Pb3CdS4 (Imma)

This crystal was modelled from Pb3CdS4 (P4/mmm) by rearranging the Cd and Pb atoms into a pattern of space group Imm2.

Method
Structure relaxed by r2SCAN in the program VASP. Also run on that structure: the hybrid HSE06 (VASP). Relaxed separately: PBEsol (VASP).

Computing times, on virtual CPUs of a shared AMD EPYC server
Method | k-points | One run
r2SCAN (VASP) | 6×6×6 | not given
r2SCAN (GPAW) | 6×6×6 | 91 min on 8 CPUs
PBEsol (VASP) | 6×6×6 | not given
MS0 (VASP) | 6×6×6 | not given
HSE06 (VASP) | 6×6×6 | not given
sX-LDA (VASP) | 3×3×3 | not given
One run is the wall time to compute the 16-atom cell from scratch, at fixed geometry with those k-points, plus any analysis of its bands, orbitals and charges, which differs between methods. HSE06 (VASP) takes its exact exchange from every second k-point along each axis.

Spin-orbit coupling is left out of the properties listed below, though the crystal holds Pb. The formation energy's elemental references include the S8 molecule.

Properties
Property | Method and value
Band gap (eV) | r2SCAN gives 1.05, HSE06 gives 1.32, PBEsol gives 0.55
Formation energy (eV/atom) | r2SCAN gives −0.665, PBEsol gives −0.527
Volume per atom (Å³) | r2SCAN gives 25.28, PBEsol gives 24.38
Harmonic-mean hole mass (m_e) | r2SCAN gives 0.26, PBEsol gives 0.21

In r2SCAN the gap is nearly direct in this ordered cell; the valence edge is mainly S p and Pb s; the conduction edge is mainly Cd s and Pb p.

Stability
At 0 K, the machine-learned potential MACE-MPA-0 finds it unstable, with imaginary vibration at the zone centre (down to 68i cm⁻¹).

Structure
The crystal is orthorhombic (Imma). Its primitive cell in extended XYZ format, in Å:
16
Lattice="-4.183 4.183 0 -4.1813 -4.1813 0 4.1822 -0.0008 11.5643" pbc="T T T"
S -2.091 -2.091 0.223
S -2.091 -2.091 11.512
S -2.091 -2.091 5.427
S -2.092 2.091 5.834
S 0 0 2.668
S -4.182 0.001 2.943
S 0 0 8.621
S -4.182 0.001 9.029
Pb 0 0 5.682
Pb -4.182 0.001 5.716
Pb -4.182 0.001 0.048
Pb -2.091 2.091 2.843
Pb -2.091 -2.091 8.739
Pb -2.092 2.091 8.773
Cd 0 0 0.072
Cd -2.091 -2.091 2.819